Crystal record: Cu3TeS3F (R3m)

The starting structure is a calculated one from the Open Quantum Materials Database.

Method
PBEsol: plane-wave DFT (Quantum ESPRESSO), gave the structure
HSE06: hybrid DFT (VASP), relaxed for itself
SevenNet-l3i5: machine-learned potential, relaxed for itself
r2SCAN: meta-GGA DFT (VASP), relaxed for itself

Computing times, on virtual CPUs of a shared Intel Xeon server
Method | k-points | One run
PBEsol (Quantum ESPRESSO) | 5×5×5 | 3.9 min on 2 CPUs
r2SCAN (VASP) | 5×5×5 | not given
TASK (VASP) | 5×5×5 | not given
HSE06 (VASP) | 3×3×3 | not given
sX-LDA (VASP) | 3×3×3 | not given
SevenNet-l3i5 | n/a | under 1 s on 1 CPU
One run is the wall time to compute the 8-atom cell from scratch, at fixed geometry with those k-points, plus any analysis of its bands, orbitals and charges, which differs between methods. Semilocal runs correct the energies, forces and stresses of HSE06 (VASP) and sX-LDA (VASP) for a coarse k-mesh, and a single run's time leaves them out.

Spin-orbit coupling is left out of the properties listed below, though the crystal holds Te. The formation energy's elemental references include the S8 molecule. The HSE06 k-mesh is coarse, which can put its gap about 0.05 eV off.

Structure
data_Cu3TeS3F
_symmetry_space_group_name_H-M 'R3m'
_symmetry_Int_Tables_number 160
_cell_length_a 7.139
_cell_length_b 7.139
_cell_length_c 9.802
_cell_angle_alpha 90
_cell_angle_beta 90
_cell_angle_gamma 120
loop_
_atom_site_label
_atom_site_fract_x
_atom_site_fract_y
_atom_site_fract_z
F1 0 0 0.357
S1 0.319 0.1595 0.1058
Cu1 0.3504 0.1752 0.3327
Te1 0 0 0.6562

Cu has 1 F at 2.18 and 3 S at 2.22 to 2.23 Å; Te has 3 S at 2.43 Å.

Properties
Property | PBEsol | HSE06 | SevenNet-l3i5 | r2SCAN
Band gap (eV) | 0.23 | 1.69 | n/a | 0.61
Formation energy (eV/atom) | −0.394 | −0.492 | −0.415 | −0.495
Volume per atom (Å³) | 18.03 | 19.01 | 18.75 | 18.46
Bulk modulus (GPa) | 72 | n/a | n/a | 68
Harmonic-mean electron mass (m_e) | n/a | n/a | n/a | 0.498
Harmonic-mean hole mass (m_e) | n/a | 0.68 | n/a | 0.71
Shear modulus (GPa) | 18 | n/a | n/a | 20

In VASP, PBEsol gives a band gap of 0.35 eV.

Stability
At 0 K, PBEsol finds no imaginary vibration at the zone centre, though SevenNet-l3i5 finds a vibration that is very soft or unstable.